Relaxed structures: MgV5Ru6

Films of MgV5Ru6 with (001) faces were cut to different thicknesses. Each has the bulk's composition, and bare surfaces. Indices refer to the conventional cell of the ordered crystal (Immm). On the cubic axes of the simpler crystal in which Mg and V aren't told apart, (001) is of the type {110}. The in-plane lattice was held at the bulk's, and all atoms relaxed.

MgV5Ru6 (Immm), relaxed in PBEsol:
{"group": "Immm", "cell": {"a": 4.219, "b": 5.969, "c": 12.62}, "sites": [["Mg", "2a", 0, 0, 0], ["Ru", "4h", 0, 0.2455, 0.5], ["Ru", "8l", 0, 0.2518, 0.1697], ["V", "2d", 0, 0.5, 0], ["V", "4i", 0, 0, 0.3358], ["V", "4j", 0, 0.5, 0.3329]]}

The (001) surface of MgV5Ru6 (Immm), 6.3 Å film, relaxed in r2SCAN:
12
Lattice="5.9943 0 0 0 4.2443 0 0 0 17.2829" pbc="T T F"
V 0 0 6.498
V 2.997 0 6.586
Ru 1.445 2.122 6.594
Ru 4.549 2.122 6.594
Ru 1.453 0 8.641
Ru 4.541 0 8.641
V 0 2.122 8.641
Mg 2.997 2.122 8.641
V 2.997 0 10.697
Ru 1.445 2.122 10.689
Ru 4.549 2.122 10.689
V 0 0 10.784

The (001) surface of MgV5Ru6 (Immm), 6.3 Å film, relaxed in PBEsol:
12
Lattice="5.9687 0 0 0 4.2187 0 0 0 17.2829" pbc="T T F"
V 0 0 6.528
V 2.984 0 6.605
Ru 1.441 2.109 6.593
Ru 4.528 2.109 6.593
Ru 1.452 0 8.641
Ru 4.517 0 8.641
V 0 2.109 8.641
Mg 2.984 2.109 8.641
V 2.984 0 10.678
Ru 1.441 2.109 10.69
Ru 4.528 2.109 10.69
V 0 0 10.755

The (001) surface of MgV5Ru6 (Immm), 12.6 Å film, relaxed in r2SCAN:
24
Lattice="5.9943 0 0 0 4.2443 0 0 0 23.5928" pbc="T T F"
V 0 0 6.407
V 2.997 0 6.554
Ru 1.447 2.122 6.589
Ru 4.547 2.122 6.589
V 0 2.122 8.51
Ru 1.454 0 8.615
Ru 4.54 0 8.615
Mg 2.997 2.122 8.651
V 0 0 10.728
V 2.997 0 10.716
Ru 1.473 2.122 10.791
Ru 4.521 2.122 10.791
Ru 1.524 0 12.801
Ru 4.47 0 12.801
V 0 2.122 12.877
V 2.997 2.122 12.865
Mg 0 0 14.942
Ru 1.543 2.122 14.978
Ru 4.451 2.122 14.978
V 2.997 0 15.083
Ru 1.55 0 17.004
Ru 4.444 0 17.004
V 0 2.122 17.038
V 2.997 2.122 17.186

The (001) surface of MgV5Ru6 (Immm), 12.6 Å film, relaxed in PBEsol:
24
Lattice="5.9687 0 0 0 4.2187 0 0 0 23.5928" pbc="T T F"
V 0 0 6.455
V 2.984 0 6.587
Ru 1.442 2.109 6.607
Ru 4.526 2.109 6.607
V 0 2.109 8.535
Ru 1.449 0 8.627
Ru 4.519 0 8.627
Mg 2.984 2.109 8.666
V 0 0 10.732
V 2.984 0 10.726
Ru 1.467 2.109 10.794
Ru 4.502 2.109 10.794
Ru 1.518 0 12.799
Ru 4.451 0 12.799
V 0 2.109 12.866
V 2.984 2.109 12.86
Mg 0 0 14.927
Ru 1.535 2.109 14.966
Ru 4.434 2.109 14.966
V 2.984 0 15.058
Ru 1.542 0 16.985
Ru 4.427 0 16.985
V 0 2.109 17.006
V 2.984 2.109 17.138

The (001) surface of MgV5Ru6 (Immm), 18.9 Å film, relaxed in r2SCAN:
36
Lattice="5.9943 0 0 0 4.2443 0 0 0 29.9027" pbc="T T F"
V 0 0 6.391
V 2.997 0 6.538
Ru 1.449 2.122 6.574
Ru 4.545 2.122 6.574
V 0 2.122 8.486
Ru 1.455 0 8.602
Ru 4.54 0 8.602
Mg 2.997 2.122 8.639
V 0 0 10.691
V 2.997 0 10.715
Ru 1.471 2.122 10.779
Ru 4.523 2.122 10.779
Ru 1.509 0 12.804
Ru 4.486 0 12.804
V 2.997 2.122 12.835
V 0 2.122 12.856
Mg 0 0 14.951
V 2.997 0 14.951
Ru 1.529 2.122 14.951
Ru 4.466 2.122 14.951
V 0 2.122 17.047
Ru 1.509 0 17.099
Ru 4.486 0 17.099
V 2.997 2.122 17.068
Ru 1.471 2.122 19.123
Ru 4.523 2.122 19.123
V 0 0 19.211
V 2.997 0 19.187
Ru 1.455 0 21.301
Ru 4.54 0 21.301
Mg 2.997 2.122 21.264
V 0 2.122 21.417
Ru 1.449 2.122 23.329
Ru 4.545 2.122 23.329
V 2.997 0 23.365
V 0 0 23.511

The (001) surface of MgV5Ru6 (Immm), 18.9 Å film, relaxed in PBEsol:
36
Lattice="5.9687 0 0 0 4.2187 0 0 0 29.9027" pbc="T T F"
V 0 0 6.454
V 2.984 0 6.584
Ru 1.445 2.109 6.608
Ru 4.523 2.109 6.608
V 0 2.109 8.524
Ru 1.45 0 8.631
Ru 4.518 0 8.631
Mg 2.984 2.109 8.67
V 0 0 10.711
V 2.984 0 10.742
Ru 1.464 2.109 10.797
Ru 4.505 2.109 10.797
Ru 1.502 0 12.814
Ru 4.467 0 12.814
V 2.984 2.109 12.85
V 0 2.109 12.861
Mg 0 0 14.951
V 2.984 0 14.951
Ru 1.523 2.109 14.951
Ru 4.446 2.109 14.951
V 0 2.109 17.041
Ru 1.502 0 17.089
Ru 4.467 0 17.089
V 2.984 2.109 17.053
Ru 1.464 2.109 19.105
Ru 4.505 2.109 19.105
V 0 0 19.191
V 2.984 0 19.161
Mg 2.984 2.109 21.232
Ru 1.45 0 21.271
Ru 4.518 0 21.271
V 0 2.109 21.378
V 2.984 0 23.318
Ru 1.445 2.109 23.294
Ru 4.523 2.109 23.294
V 0 0 23.449
